Crystal record: HoCoSi (Pnma)

The starting structure is Materials Project mp-510688.

Method
VASP relaxed the atoms and the lattice in PBE, with PBE PAW potentials (Si, Co, Ho_3), a 520 eV cutoff, Gaussian smearing of 0.1 eV and 4×7×4 k-points along the computed cell's own vectors. The spins are collinear and spin–orbit coupling is left out, so no moment has an orbital part. An atom's moment is the part within a sphere round it, so the atoms' moments needn't add up to the cell's.

Computing times, on virtual CPUs of a shared Intel Xeon server
Method | k-points | Work | Runs | Total CPU time
PBE (VASP) | 4×7×4 | 1 cell of 12 atoms, relaxed | 7 | 3.5 h
A total includes any relaxation, mostly from another method's geometry, and further runs for band edges, spin states, other properties or references, whose cells and meshes can differ.

The 4f electrons of Ho are frozen in the core, as in Ho³⁺, so no computed moment includes theirs. By Hund's rules the free ion has 10 μB, from spin and orbit together, and a crystal's field can lower that. The PBE formation energy is against the pure elements, each relaxed by the same method, and has no fitted corrections. In a test on known compounds, such values lay typically 0.05 eV per atom from measured enthalpies, and over 0.18 in one case of ten. It doesn't show whether the crystal is stable against other compounds.

Results
Property | Method and value
Net spin moment of the 12-atom cell, without the 4f electrons of Ho | PBE gives 0.00 μB
Formation energy | PBE gives −0.737 eV/atom
Volume | PBE gives 16.43 Å³ per atom

In PBE the state given has no atom with a moment of 0.1 μB or more, and no gap or one of under 0.1 eV. Its spins started with sizes of 2.5 μB on Co. The crystal was first relaxed from a start with parallel spins, and two other patterns of signs were then tried at that geometry. Both ended with much the same moments as the first. An order that wasn't tried may lie lower. The relaxation kept the symmetry of the atoms and their starting spins. Any distortions of under 0.02 Å were then averaged out.

Structure
The crystal is orthorhombic (Pnma). Its 12-atom cell in fractional coordinates:
a, b, c = 6.861, 4.173, 6.887 Å; α, β, γ = 90°, 90°, 90°
Si 0.3049 0.75 0.894
Si 0.6951 0.25 0.106
Si 0.8049 0.75 0.606
Si 0.1951 0.25 0.394
Co 0.6462 0.75 0.9339
Co 0.3538 0.25 0.0661
Co 0.1462 0.75 0.5661
Co 0.8538 0.25 0.4339
Ho 0.4823 0.75 0.3116
Ho 0.5177 0.25 0.6884
Ho 0.9823 0.75 0.1884
Ho 0.0177 0.25 0.8116

Spin moments in μB, without the 4f electrons of Ho, in the same order of atoms:
PBE: 0.00 0.00 0.00 0.00 0.00 0.00 0.00 0.00 0.00 0.00 0.00 0.00

Experiment
The measured ordered moment of Ho is 6.5 μB at 2 K (Leciejewicz et al., 1996; it includes the orbital moment).